Relaxed structures: Y8GaGe3Te4

One point defect at a time was put into Y8GaGe3Te4: Y vacancy (next to 3 Ge and 3 Te); Te-on-Y antisite (next to 3 Ge and 3 Te). The perfect cell has 32 atoms. Its lattice was held, and the atoms relaxed.

A neutral Y vacancy (next to 3 Ge and 3 Te) in Y8GaGe3Te4 (R-3m), 32-atom cell, relaxed in r2SCAN:
{"group": "R3m", "cell": {"a": 8.46, "c": 42.973}, "sites": [["Ga", "3a", 0, 0, 0.4997], ["Ga", "3a", 0, 0, 0.9999], ["Ge", "9b", 0.0026, 0.5013, 0.4993], ["Ge", "9b", 0.1667, 0.3334, 0.3335], ["Te", "3a", 0, 0, 0.2499], ["Te", "3a", 0, 0, 0.7496], ["Te", "9b", 0.0011, 0.5006, 0.2503], ["Te", "9b", 0.0034, 0.5017, 0.7497], ["Y", "3a", 0, 0, 0.3715], ["Y", "3a", 0, 0, 0.6313], ["Y", "3a", 0, 0, 0.8718], ["Y", "9b", 0.0003, 0.5001, 0.3714], ["Y", "9b", 0.0007, 0.5003, 0.1275], ["Y", "9b", 0.0022, 0.5011, 0.8705], ["Y", "9b", 0.1688, 0.3377, 0.9631]]}

A neutral Y vacancy (next to 3 Ge and 3 Te) in Y8GaGe3Te4 (R-3m), 32-atom cell, relaxed in PBEsol:
{"group": "R3m", "cell": {"a": 8.325, "c": 42.345}, "sites": [["Ga", "3a", 0, 0, 0], ["Ga", "3a", 0, 0, 0.5002], ["Ge", "9b", 0.0071, 0.5036, 0.5015], ["Ge", "9b", 0.167, 0.3341, 0.333], ["Te", "3a", 0, 0, 0.2503], ["Te", "3a", 0, 0, 0.7498], ["Te", "9b", 0.0013, 0.5007, 0.7498], ["Te", "9b", 0.1708, 0.3417, 0.583], ["Y", "3a", 0, 0, 0.1294], ["Y", "3a", 0, 0, 0.3694], ["Y", "3a", 0, 0, 0.6276], ["Y", "9b", 0.0048, 0.5024, 0.3708], ["Y", "9b", 0.1669, 0.3339, 0.2064], ["Y", "9b", 0.1677, 0.3353, 0.9614], ["Y", "9b", 0.1679, 0.3358, 0.4617]]}

A neutral Te-on-Y antisite (next to 3 Ge and 3 Te) in Y8GaGe3Te4 (R-3m), 32-atom cell, relaxed in r2SCAN:
{"group": "R3m", "cell": {"a": 8.46, "c": 42.973}, "sites": [["Ga", "3a", 0, 0, 0.4988], ["Ga", "3a", 0, 0, 0.9991], ["Ge", "9b", 0.0003, 0.5001, 0.9994], ["Ge", "9b", 0.0194, 0.5097, 0.5002], ["Te", "3a", 0, 0, 0.1483], ["Te", "3a", 0, 0, 0.2488], ["Te", "3a", 0, 0, 0.7494], ["Te", "9b", 0.0024, 0.5012, 0.7484], ["Te", "9b", 0.0031, 0.5016, 0.2499], ["Y", "3a", 0, 0, 0.3699], ["Y", "3a", 0, 0, 0.631], ["Y", "3a", 0, 0, 0.8736], ["Y", "9b", 0.0019, 0.501, 0.3704], ["Y", "9b", 0.0084, 0.5042, 0.1266], ["Y", "9b", 0.1682, 0.3364, 0.203], ["Y", "9b", 0.1688, 0.3377, 0.9625]]}

A neutral Te-on-Y antisite (next to 3 Ge and 3 Te) in Y8GaGe3Te4 (R-3m), 32-atom cell, relaxed in PBEsol:
{"group": "R3m", "cell": {"a": 8.325, "c": 42.345}, "sites": [["Ga", "3a", 0, 0, 0.0008], ["Ga", "3a", 0, 0, 0.5012], ["Ge", "9b", 0.1675, 0.3351, 0.3338], ["Ge", "9b", 0.1776, 0.3551, 0.8333], ["Te", "3a", 0, 0, 0.2506], ["Te", "3a", 0, 0, 0.7512], ["Te", "3a", 0, 0, 0.8526], ["Te", "9b", 0.169, 0.338, 0.0833], ["Te", "9b", 0.1706, 0.3413, 0.5845], ["Y", "3a", 0, 0, 0.1259], ["Y", "3a", 0, 0, 0.3692], ["Y", "3a", 0, 0, 0.6292], ["Y", "9b", 0.0004, 0.5002, 0.13], ["Y", "9b", 0.0046, 0.5023, 0.3714], ["Y", "9b", 0.1684, 0.3369, 0.9626], ["Y", "9b", 0.1703, 0.3405, 0.2074]]}
